Crystal record: Fe8Cd (I4/mmm)

Fe8Cd was built from Fe8Zn (I4/mmm) by replacing Zn by Cd.

How was it computed?
VASP relaxed the cell in r2SCAN, with PBE PAW potentials (Fe, Cd), a 450 eV cutoff, Gaussian smearing of 0.1 eV. A copy was also relaxed with PBEsol (GPAW) and the machine-learned potential PET-OMat-S.

Computing times, on virtual CPUs of a shared Intel Xeon server
Method | k-points | One run
r2SCAN (VASP) | 12×12×12 | not given
r2SCAN (GPAW) | 12×12×12 | 25 min on 8 CPUs
PBEsol (GPAW) | 12×12×12 | 8.4 min on 8 CPUs
PET-OMat-S | n/a | under 1 s on 1 CPU
PBEsol+DMFT (w2dynamics) | 12×12×12 | not given
One run is the wall time to compute the 9-atom cell from scratch, at fixed geometry with those k-points, plus any analysis of its bands, orbitals and charges, which differs between methods. DMFT's k-points and times are for primitive cells, which can have fewer atoms, and one run covers its bands and all the iterations of its loop.

r2SCAN tends to overstate a metal's moments. The density of states is a broadened average over interpolated bands, and can be 20% or more from the value at the Fermi level itself. The spins were started parallel, and another order may lie lower.

Where are the atoms?
The crystal is tetragonal (I4/mmm). Its primitive cell in fractional coordinates:
a, b, c = 2.964, 6.385, 6.385 Å; α, β, γ = 93.09°, 103.42°, 76.58°
Fe 0.6779 0 0.3557
Fe 0.3221 0 0.6443
Fe 0.3221 0.3557 0
Fe 0.6779 0.6443 0
Fe 0.6626 0.3374 0.6626
Fe 0.3374 0.6626 0.3374
Fe 0 0.6626 0.6626
Fe 0 0.3374 0.3374
Cd 0 0 0

What does the calculation predict?
Property | Method and value
Formation energy (eV/atom) | r2SCAN gives 0.121, PBEsol gives 0.151, PET-OMat-S gives 0.150
Spin moment per atom (μB) | r2SCAN gives 2.39, PBEsol gives 2.09
Volume per atom (Å³) | r2SCAN gives 12.70, PBEsol gives 12.07, PET-OMat-S gives 12.53
Bulk modulus (GPa) | PET-OMat-S gives 126
Density of states at E_F (states/eV per atom) | r2SCAN gives 0.72, PBEsol gives 0.89

It has no band gap in r2SCAN, and the states at the Fermi level are mainly Fe d. Dynamical mean-field theory (PBEsol+DMFT in w2dynamics; U = 6.6 eV and J = 0.82 eV on Fe d) describes the paramagnet at 600 K. Such results depend on U and J. The paramagnet is a bad metal, in which d electrons of Fe scatter too strongly to form quasiparticles, so it has no mass enhancement. It has unscreened d moments of up to 2.1 μB.

What is known of its stability?
At 0 K, PET-OMat-S finds no imaginary vibration in a supercell of 18 atoms. In r2SCAN it is unstable against its elements.